Hf3ScTi4As4 (I4mm)

This crystal was built from ScTiP (P4/nmm) by replacing 75% of the Sc by Hf in an ordered pattern, then replacing P by As.

r2SCAN: meta-GGA DFT (our DFT code), gave the structure
HSE06: hybrid DFT (our DFT code), relaxed for itself
PBEsol: plane-wave DFT (our DFT code), relaxed for itself
MACE-MPA-0: machine-learned potential, relaxed for itself

Computing times, on virtual CPUs of a shared Intel Xeon server
Method | k-points | One run
r2SCAN (our DFT code) | 6×6×6 | 2.6 min on 1 CPU
PBEsol (our DFT code) | 6×6×6 | 94 s on 1 CPU
v2-sregTM (VASP) | 6×6×6 | not given
r2SCAN+SOC (our DFT code) | 6×6×6 | 2.1 min on 4 CPUs
HSE06 (our DFT code) | 6×6×6 | 2.2 min on 12 CPUs
MACE-MPA-0 | n/a | under 1 s on 1 CPU
One run is the wall time to compute the 12-atom cell from scratch, at fixed geometry with those k-points, plus any analysis of its bands, orbitals and charges, which differs between methods.

HSE06 tends to make a metal's bands too wide and its moments too large, so a GGA is often nearer to measurement. The density of states is a broadened average over interpolated bands, and can be 20% or more from the value at the Fermi level itself.

The crystal is tetragonal (I4mm). Its primitive cell in POSCAR format:
Hf3ScTi4As4
1.0
-3.7394 3.7394 0
-3.7394 -3.7394 0
3.7394 0 7.4283
As Hf Sc Ti
4 3 1 4
Direct
0.1219 0.1219 0.7437
0.6219 0.6219 0.7437
0.3779 0.8779 0.2559
0.8782 0.3782 0.2564
0.9324 0.9324 0.3649
0.4324 0.4324 0.3649
0.5665 0.0665 0.633
0.0676 0.5676 0.6352
0.0003 0.0003 0.0006
0.5003 0.5003 0.0006
0.0003 0.5003 0.0006
0.5003 0.0003 0.0006

At 0 K, r2SCAN finds no imaginary vibration at the zone centre.

Property | r2SCAN | HSE06 | PBEsol | MACE-MPA-0
Formation energy (eV/atom) | −1.038 | −1.061 | −0.999 | −0.927
Volume per atom (Å³) | 17.31 | 17.24 | 16.88 | 17.02
Bulk modulus (GPa) | n/a | n/a | 146 | 146
Density of states within 0.4 eV of E_F (states/eV per atom) | 0.52 | 0.41 | 0.56 | n/a
Shear modulus (GPa) | n/a | n/a | 83 | 72
Debye temperature from elasticity (K) | n/a | n/a | 396 | 370

It has no band gap in r2SCAN, and the states at the Fermi level are mainly Ti d and Hf d. It has none in HSE06 either.